Relaxed structures: Y2PbTe4

One point defect at a time was put into Y2PbTe4: Te vacancy (4-fold site); Te vacancy (5-fold site); H interstitial. The perfect cell has 35 atoms. Its lattice was held, and the atoms relaxed.

Y2PbTe4 (P-1), relaxed in PBEsol:
{"group": "P-1", "cell": {"a": 4.352, "b": 7.522, "c": 8.575, "alpha": 114.28, "beta": 104.7, "gamma": 90.0}, "sites": [["Pb", "1a", 0, 0, 0], ["Te", "2i", 0.1269, 0.4619, 0.2537], ["Te", "2i", 0.3606, 0.0162, 0.72], ["Y", "2i", 0.2591, 0.2751, 0.5191]]}

A neutral Te vacancy (4-fold site) in Y2PbTe4 (P-1), 35-atom cell, spin-polarized, relaxed in PBEsol:
34
Lattice="8.2938 6.5282 -0.0019 -5.0979 6.5282 -6.8079 -3.1959 8.7043 6.8098" pbc="T T T"
Pb 3.236 13.017 -6.669
Y -1.717 10.873 -4.97
Te -4.512 10.844 -3.654
Te 3.808 8.718 -3.643
Te -0.692 4.39 -3.173
Te -0.704 8.675 -3.177
Te -0.646 13.039 -3.172
Y -3.428 13.065 -1.902
Y -3.379 8.857 -1.757
Y 4.923 10.708 -1.743
Te 2.339 2.158 -0.147
Te 2.378 6.54 -0.14
Te 2.38 10.894 -0.136
Te -5.918 13.059 -0.109
Te 2.375 15.234 -0.139
Pb 0.006 4.394 -0.028
Te -2.436 6.53 0.031
Pb 0.02 8.69 -0.011
Pb 0.038 13.049 -0.017
Pb 0.001 17.429 -0.031
Te -2.335 15.227 0.063
Te -2.386 19.569 0.133
Te 5.946 8.671 0.176
Te -2.372 10.915 0.154
Y -4.771 15.241 1.734
Y 3.397 8.705 1.875
Y -4.895 10.853 1.903
Y 3.425 13.088 1.893
Te 0.602 8.712 3.134
Te 0.62 13.079 3.139
Te 4.472 10.885 3.65
Te -3.789 8.713 3.719
Y 1.673 10.9 4.917
Y 1.713 15.211 4.953

A neutral Te vacancy (5-fold site) in Y2PbTe4 (P-1), 35-atom cell, relaxed in PBEsol:
34
Lattice="8.2938 6.5282 -0.0019 -5.0979 6.5282 -6.8079 -3.1959 8.7043 6.8098" pbc="T T T"
Y -1.606 10.856 -4.946
Y -1.736 6.501 -4.829
Te 3.809 8.71 -3.66
Te -4.448 10.766 -3.702
Te 3.844 13.046 -3.642
Te -0.563 8.673 -3.126
Te -0.619 13.059 -3.118
Y -3.44 12.905 -1.989
Y -3.356 8.673 -1.818
Y 4.857 10.828 -1.813
Te 2.352 15.23 -0.192
Te 2.466 2.116 -0.068
Pb 0.05 4.342 -0.055
Te 2.392 6.539 -0.064
Te 2.372 10.876 -0.102
Te -5.764 13.151 -0.104
Pb 0.041 8.762 0.049
Pb -0.23 13.468 0.013
Pb -0.224 17.042 0.042
Te 5.986 8.678 0.149
Te -2.366 10.926 0.106
Te -2.346 19.535 0.096
Te -2.347 6.497 0.151
Y -4.937 10.893 1.807
Y 3.374 13.069 1.798
Y 3.456 8.749 1.886
Te 0.574 13.168 3.112
Te 0.68 8.711 3.222
Te -3.853 8.716 3.615
Te 4.425 10.938 3.709
Te -3.816 13.013 3.656
Y 1.612 11.063 4.819
Y 1.686 15.274 4.962
Pb -3.144 8.631 6.737

A neutral H interstitial in Y2PbTe4 (P-1), 35-atom cell, relaxed in PBEsol:
36
Lattice="8.2938 6.5282 -0.0019 -5.0979 6.5282 -6.8079 -3.1959 8.7043 6.8098" pbc="T T T"
Y -1.688 6.542 -4.977
Y -1.719 10.866 -4.932
Te 3.697 13.042 -3.703
H -4.677 8.304 -3.596
Te 3.737 8.831 -3.62
Te -4.526 10.783 -3.617
Te -0.697 4.39 -3.134
Te -0.674 8.687 -3.145
Te -0.687 13.041 -3.142
Y -3.466 13.022 -1.847
Y -3.369 8.727 -1.715
Y 4.873 10.898 -1.748
Te 2.32 2.177 -0.112
Te 2.31 6.527 -0.099
Te 2.321 10.89 -0.103
Te -5.992 13.095 -0.131
Te 2.329 15.259 -0.118
Pb -0.026 4.346 0.005
Pb -0.027 8.713 0.044
Pb -0.038 13.077 0.006
Pb -0.074 17.433 0
Te 5.861 8.702 0.149
Te -2.417 15.231 0.098
Te -2.439 19.616 0.096
Te -2.405 6.524 0.216
Te -2.414 10.914 0.204
Y 3.345 8.698 1.901
Y -4.985 10.95 1.87
Y 3.325 13.061 1.881
Te 0.558 8.678 3.183
Te 0.541 13.078 3.163
Te -3.91 8.749 3.614
Te 4.412 10.891 3.662
Y 1.624 10.892 4.934
Y 1.586 15.277 4.923
Pb 5.021 15.254 6.641
